Zr4CN (I41md)

The starting structure is a calculated one from the Alexandria database (agm003742747).

How was it computed?
Structure relaxed by r2SCAN in our DFT code. Also run on that structure: the hybrid HSE06 (our DFT code). Relaxed separately: PBEsol (our DFT code).

Computing times, on virtual CPUs of a shared AMD EPYC server
Method | k-points | One run
r2SCAN (our DFT code) | 7×7×7 | 1.8 min on 1 CPU
r2SCAN (VASP) | 7×7×7 | not given
PBEsol (our DFT code) | 7×7×7 | 61 s on 1 CPU
v2-sregTM (VASP) | 7×7×7 | not given
r2SCAN (our DFT code, second run) | 7×7×7 | 56 s on 1 CPU
HSE06 (our DFT code) | 7×7×7 | 74 s on 12 CPUs
One run is the wall time to compute the 12-atom cell from scratch, at fixed geometry with those k-points, plus any analysis of its bands, orbitals and charges, which differs between methods.

The formation energy's elemental references include diamond-cubic C. HSE06 tends to make a metal's bands too wide and its moments too large, so a GGA is often nearer to measurement. The density of states is a broadened average over interpolated bands, and can be 20% or more from the value at the Fermi level itself.

What does the calculation predict?
Formation energy (eV/atom): r2SCAN gives −1.068, PBEsol gives −1.023
Volume per atom (Å³): r2SCAN gives 16.65, PBEsol gives 16.19
Bulk modulus (GPa): PBEsol gives 176
Density of states within 0.4 eV of E_F (states/eV per atom): r2SCAN gives 0.55, HSE06 gives 0.43, PBEsol gives 0.61
Shear modulus (GPa): PBEsol gives 92
Debye temperature from elasticity (K): PBEsol gives 486

It has no band gap in r2SCAN, and the states at the Fermi level are mainly Zr d. It has none in HSE06 either.

What is known of its stability?
At 0 K, PBEsol finds no imaginary vibration at the zone centre.

Where are the atoms?
The crystal is tetragonal (I41md). Its primitive cell in extended XYZ format, in Å:
12
Lattice="-3.8583 -3.8583 -3.3549 3.8583 3.8583 -3.3549 3.8583 -3.8583 3.3549" pbc="T T T"
C 0 0 -3.402
C 0 -3.858 -1.725
N 0 0 -6.7
N 3.858 0 -1.668
Zr 3.858 -2.302 1.681
Zr 2.302 0 -3.351
Zr 0 -1.556 -1.674
Zr 1.556 -3.858 0.004
Zr 3.858 -2.288 -1.722
Zr 2.288 0 -0.044
Zr 0 -1.571 -5.077
Zr 5.429 0 -0.044